Relaxed structures: YNbO4

One point defect at a time was put into YNbO4: O vacancy (site 1 of 4); Y interstitial. The perfect cell has 24 atoms. Its lattice was held, and the atoms relaxed.

YNbO4 (P21), relaxed in PBE (VASP):
{"group": "P2_1", "cell": {"a": 5.243, "b": 5.222, "c": 5.427, "beta": 98.3}, "sites": [["Nb", "2a", 0.2849, 0.4368, 0.4637], ["O", "2a", 0.0424, 0.2125, 0.5789], ["O", "2a", 0.1198, 0.3695, 0.1205], ["O", "2a", 0.4393, 0.7206, 0.7039], ["O", "2a", 0.4663, 0.7415, 0.2607], ["Y", "2a", 0.2719, 0.0191, 0.9609]]}

A neutral O vacancy (site 1 of 4) in YNbO4 (P21), 24-atom cell, relaxed in PBE (VASP):
23
Lattice="4.4064 0 5.4139 -5.2428 5.2215 -0.0514 -5.2428 -5.2215 -0.0514" pbc="T T T"
Y -6.641 2.731 0.109
Y -6.735 -2.517 0.151
O -4.677 1.959 0.59
O -4.895 -3.533 0.8
O -3.073 -1.38 1.307
O -7.718 1.178 1.448
O -2.997 3.89 1.351
O -2.526 1.141 1.59
O -0.568 -1.428 2.236
O -5.831 -1.606 2.267
Nb -4.012 -2.867 2.361
Nb -4.106 2.309 2.459
Nb -7.137 -0.322 2.795
Nb -1.989 -0.351 2.881
O -5.506 1.118 3.071
O -3.546 3.781 3.741
O -3.505 -1.417 3.765
O -3.256 -3.95 3.861
O -3.03 1.283 3.947
O -1.292 -0.721 4.724
O -1.39 4.608 4.708
Y -4.605 0.105 5.112
Y 0.62 0.097 5.196

A neutral Y interstitial in YNbO4 (P21), 24-atom cell, spin-polarized, relaxed in PBE (VASP):
25
Lattice="4.4064 0 5.4139 -5.2428 5.2215 -0.0514 -5.2428 -5.2215 -0.0514" pbc="T T T"
Y -6.526 2.746 -0.026
Y -6.732 -2.5 0.388
O -4.55 1.981 0.444
O -4.662 -3.295 0.506
O -2.754 -1.422 1.433
O -7.565 1.179 1.448
O -2.92 3.971 1.375
O -2.507 1.123 1.475
O -0.237 -1.402 2.067
O -5.78 -1.664 2.253
Nb -4.018 2.392 2.306
Nb -4.217 -2.902 2.383
Nb -7.1 -0.303 2.833
Nb -1.833 -0.096 2.898
O -5.26 0.893 2.871
Y -1.512 -2.735 3.157
O -0.278 1.044 3.165
O -3.435 -1.502 3.802
O -3.418 3.725 3.76
O -3.104 -4.038 3.933
O -2.943 1.252 3.932
O -1.178 -0.913 4.674
O -1.265 4.648 4.712
Y -4.491 0.093 5.086
Y 0.712 0.002 5.206
